Relaxed structures: LiTaO3

One point defect at a time was put into LiTaO3: Li vacancy; Ta vacancy; Li interstitial. The perfect cell has 40 atoms. Its lattice was held, and the atoms relaxed.

LiTaO3 (R-3), relaxed in PBE (VASP):
{"group": "R-3", "cell": {"a": 5.258, "c": 14.476}, "sites": [["Li", "6c", 0, 0, 0.3593], ["O", "18f", 0.0155, 0.3793, 0.423], ["Ta", "6c", 0, 0, 0.1487]]}

A neutral Li vacancy in LiTaO3 (R-3), 40-atom cell, spin-polarized, relaxed in PBE (VASP):
{"group": "R3", "cell": {"a": 10.516, "c": 14.476}, "sites": [["Li", "3a", 0, 0, 0.641], ["Li", "9b", 0.1697, 0.3412, 0.6926], ["Li", "9b", 0.1738, 0.3544, 0.9768], ["O", "9b", 0.0067, 0.3158, 0.5785], ["O", "9b", 0.0088, 0.8228, 0.5739], ["O", "9b", 0.0124, 0.8492, 0.2415], ["O", "9b", 0.0199, 0.171, 0.0919], ["O", "9b", 0.023, 0.673, 0.0882], ["O", "9b", 0.1382, 0.4618, 0.0867], ["O", "9b", 0.1563, 0.013, 0.7574], ["O", "9b", 0.1765, 0.1499, 0.9113], ["Ta", "3a", 0, 0, 0.1563], ["Ta", "3a", 0, 0, 0.8533], ["Ta", "9b", 0.1667, 0.3348, 0.4815], ["Ta", "9b", 0.1673, 0.3353, 0.1831]]}

A neutral Li interstitial in LiTaO3 (R-3), 40-atom cell, spin-polarized, relaxed in PBE (VASP):
{"group": "R3", "cell": {"a": 10.516, "c": 14.476}, "sites": [["Li", "3a", 0, 0, 0.3371], ["Li", "3a", 0, 0, 0.5035], ["Li", "3a", 0, 0, 0.6698], ["Li", "9b", 0.0002, 0.4992, 0.6428], ["Li", "9b", 0.1659, 0.8322, 0.6973], ["O", "9b", 0.0038, 0.3173, 0.5805], ["O", "9b", 0.006, 0.8276, 0.5774], ["O", "9b", 0.0096, 0.8536, 0.2425], ["O", "9b", 0.0198, 0.6704, 0.0931], ["O", "9b", 0.0264, 0.1814, 0.0891], ["O", "9b", 0.156, 0.0096, 0.7644], ["O", "9b", 0.1609, 0.4882, 0.0961], ["O", "9b", 0.1784, 0.6931, 0.5845], ["Ta", "3a", 0, 0, 0.1425], ["Ta", "3a", 0, 0, 0.8644], ["Ta", "9b", 0.0026, 0.5027, 0.8537], ["Ta", "9b", 0.1665, 0.3359, 0.4865]]}
